Relaxed structures: InBN2

In InBN2, every B atom was replaced by P or Ga. Each began in the structure of InBN2, and the atoms and the lattice relaxed within its symmetry.

InGaN2 (Pmmn), unstable to distortion according to a learned potential, relaxed in rev-vdW-DF2 (VASP):
{"group": "Pmmn", "origin": 2, "cell": {"a": 3.493, "b": 4.88, "c": 6.185}, "sites": [["Ga", "2a", 0.25, 0.25, 0.4201], ["In", "2b", 0.25, 0.75, 0.0932], ["N", "2a", 0.25, 0.25, 0.1071], ["N", "2b", 0.25, 0.75, 0.439]]}

InPN2 (Pmmn), held on the lattice of InBN2, relaxed in rev-vdW-DF2 (VASP):
{"group": "Pmmn", "origin": 2, "cell": {"a": 2.861, "b": 5.654, "c": 5.612}, "sites": [["In", "2b", 0.25, 0.75, 0.2692], ["N", "2a", 0.25, 0.25, 0.9699], ["N", "2b", 0.25, 0.75, 0.626], ["P", "2a", 0.25, 0.25, 0.2409]]}
